Relaxed structures: In2SeS

The amount of Hg in In2SeS was varied, by putting it in place of one In atom (next to 1 In and 3 Se) in cells of 32 and 8 atoms. In each cell the atoms and the lattice relaxed.

Hg substituting for In (next to 1 In and 3 Se) in In2SeS (P-6m2), 6.25% Hg, spin-polarized, relaxed in PBE+D3(BJ) (GPAW):
{"group": "P3m1", "cell": {"a": 7.937, "c": 16.001}, "sites": [["Hg", "1a", 0, 0, 0.9244], ["In", "1a", 0, 0, 0.0916], ["In", "1b", "1/3", "2/3", 0.4137], ["In", "1b", "1/3", "2/3", 0.5885], ["In", "3d", 0.002, 0.501, 0.0829], ["In", "3d", 0.0076, 0.5038, 0.9087], ["In", "3d", 0.3336, 0.1668, 0.5882], ["In", "3d", 0.3338, 0.1669, 0.4136], ["S", "1a", 0, 0, 0.3437], ["S", "1a", 0, 0, 0.6576], ["S", "3d", 0, 0.5, 0.3432], ["S", "3d", 0.0001, 0.5, 0.6582], ["Se", "1c", "2/3", "1/3", 0.1641], ["Se", "1c", "2/3", "1/3", 0.8337], ["Se", "3d", 0.1643, 0.3285, 0.831], ["Se", "3d", 0.1693, 0.3386, 0.1685]]}

Hg substituting for In (next to 1 In and 3 Se) in In2SeS (P-6m2), 25% Hg, relaxed in PBE+D3(BJ) (GPAW) (doubtful):
8
Lattice="3.971 0 0 -1.9855 3.439 0 0 0 15.8666" pbc="T T T"
In 0 2.293 1.323
Se 1.985 1.146 2.64
S 0 2.293 5.445
In 0 0 6.571
In 0 0 9.366
S 0 2.293 10.483
Se 1.985 1.146 13.154
Hg 0 2.293 14.485
